Relaxed structures: AlBO3

In AlBO3, every Al atom was replaced by Ti or Ga. Each began in the structure of AlBO3, and the atoms and the lattice relaxed within its symmetry.

GaBO3 (R-3c), held on the lattice of AlBO3, relaxed in PBEsol (VASP):
{"group": "R-3c", "cell": {"a": 4.478, "c": 13.724}, "sites": [["B", "6a", 0, 0, 0.25], ["Ga", "6b", 0, 0, 0], ["O", "18e", 0, 0.3047, 0.25]]}
